Relaxed structures: TiIrZnAl

In TiIrZnAl, every Zn atom was replaced by Mg, Cd or Hg. Each began in the structure of TiIrZnAl, and the atoms and the lattice relaxed within its symmetry.

TiIrZnAl (F-43m), relaxed in PBEsol (VASP):
{"group": "F-43m", "cell": {"a": 6.094}, "sites": [["Al", "4b", 0, 0, 0.5], ["Ir", "4c", 0.25, 0.25, 0.25], ["Ti", "4a", 0, 0, 0], ["Zn", "4d", 0.25, 0.25, 0.75]]}

TiIrZnAl (F-43m), relaxed in rVV10 (our DFT code):
{"group": "F-43m", "cell": {"a": 6.19}, "sites": [["Al", "4b", 0, 0, 0.5], ["Ir", "4c", 0.25, 0.25, 0.25], ["Ti", "4a", 0, 0, 0], ["Zn", "4d", 0.25, 0.25, 0.75]]}

TiIrZnAl (F-43m), relaxed in r2SCAN+D3(BJ)-ATM (our DFT code):
{"group": "F-43m", "cell": {"a": 6.1}, "sites": [["Al", "4b", 0, 0, 0.5], ["Ir", "4c", 0.25, 0.25, 0.25], ["Ti", "4a", 0, 0, 0], ["Zn", "4d", 0.25, 0.25, 0.75]]}

TiIrMgAl (F-43m), relaxed in r2SCAN (our DFT code):
{"group": "F-43m", "cell": {"a": 6.215}, "sites": [["Al", "4b", 0, 0, 0.5], ["Ir", "4c", 0.25, 0.25, 0.25], ["Mg", "4d", 0.25, 0.25, 0.75], ["Ti", "4a", 0, 0, 0]]}

TiIrMgAl (F-43m), relaxed in rVV10 (our DFT code):
{"group": "F-43m", "cell": {"a": 6.274}, "sites": [["Al", "4b", 0, 0, 0.5], ["Ir", "4c", 0.25, 0.25, 0.25], ["Mg", "4d", 0.25, 0.25, 0.75], ["Ti", "4a", 0, 0, 0]]}

TiIrMgAl (F-43m), relaxed in r2SCAN+D3(BJ)-ATM (our DFT code):
{"group": "F-43m", "cell": {"a": 6.196}, "sites": [["Al", "4b", 0, 0, 0.5], ["Ir", "4c", 0.25, 0.25, 0.25], ["Mg", "4d", 0.25, 0.25, 0.75], ["Ti", "4a", 0, 0, 0]]}

TiIrCdAl (F-43m), relaxed in PBEsol (VASP):
{"group": "F-43m", "cell": {"a": 6.283}, "sites": [["Al", "4b", 0, 0, 0.5], ["Cd", "4d", 0.25, 0.25, 0.75], ["Ir", "4c", 0.25, 0.25, 0.25], ["Ti", "4a", 0, 0, 0]]}

TiIrCdAl (F-43m), relaxed in rVV10 (our DFT code):
{"group": "F-43m", "cell": {"a": 6.384}, "sites": [["Al", "4b", 0, 0, 0.5], ["Cd", "4d", 0.25, 0.25, 0.75], ["Ir", "4c", 0.25, 0.25, 0.25], ["Ti", "4a", 0, 0, 0]]}

TiIrCdAl (F-43m), relaxed in r2SCAN+D3(BJ)-ATM (our DFT code):
{"group": "F-43m", "cell": {"a": 6.291}, "sites": [["Al", "4b", 0, 0, 0.5], ["Cd", "4d", 0.25, 0.25, 0.75], ["Ir", "4c", 0.25, 0.25, 0.25], ["Ti", "4a", 0, 0, 0]]}

TiIrHgAl (F-43m), unstable to distortion according to a learned potential, relaxed in PBEsol (VASP):
{"group": "F-43m", "cell": {"a": 6.328}, "sites": [["Al", "4b", 0, 0, 0.5], ["Hg", "4d", 0.25, 0.25, 0.75], ["Ir", "4c", 0.25, 0.25, 0.25], ["Ti", "4a", 0, 0, 0]]}

TiIrHgAl (F-43m), unstable to distortion according to a learned potential, relaxed in rVV10 (our DFT code):
{"group": "F-43m", "cell": {"a": 6.438}, "sites": [["Al", "4b", 0, 0, 0.5], ["Hg", "4d", 0.25, 0.25, 0.75], ["Ir", "4c", 0.25, 0.25, 0.25], ["Ti", "4a", 0, 0, 0]]}

TiIrHgAl (F-43m), unstable to distortion according to a learned potential, relaxed in r2SCAN+D3(BJ)-ATM (our DFT code):
{"group": "F-43m", "cell": {"a": 6.335}, "sites": [["Al", "4b", 0, 0, 0.5], ["Hg", "4d", 0.25, 0.25, 0.75], ["Ir", "4c", 0.25, 0.25, 0.25], ["Ti", "4a", 0, 0, 0]]}

TiIrMgAl (F-43m), held on the lattice of TiIrZnAl, relaxed in r2SCAN (our DFT code):
{"group": "F-43m", "cell": {"a": 6.118}, "sites": [["Al", "4b", 0, 0, 0.5], ["Ir", "4c", 0.25, 0.25, 0.25], ["Mg", "4d", 0.25, 0.25, 0.75], ["Ti", "4a", 0, 0, 0]]}

TiIrMgAl (F-43m), held on the lattice of TiIrZnAl, relaxed in PBEsol (VASP):
{"group": "F-43m", "cell": {"a": 6.094}, "sites": [["Al", "4b", 0, 0, 0.5], ["Ir", "4c", 0.25, 0.25, 0.25], ["Mg", "4d", 0.25, 0.25, 0.75], ["Ti", "4a", 0, 0, 0]]}

TiIrMgAl (F-43m), held on the lattice of TiIrZnAl, relaxed in rVV10 (our DFT code):
{"group": "F-43m", "cell": {"a": 6.19}, "sites": [["Al", "4b", 0, 0, 0.5], ["Ir", "4c", 0.25, 0.25, 0.25], ["Mg", "4d", 0.25, 0.25, 0.75], ["Ti", "4a", 0, 0, 0]]}

TiIrMgAl (F-43m), held on the lattice of TiIrZnAl, relaxed in r2SCAN+D3(BJ)-ATM (our DFT code):
{"group": "F-43m", "cell": {"a": 6.1}, "sites": [["Al", "4b", 0, 0, 0.5], ["Ir", "4c", 0.25, 0.25, 0.25], ["Mg", "4d", 0.25, 0.25, 0.75], ["Ti", "4a", 0, 0, 0]]}
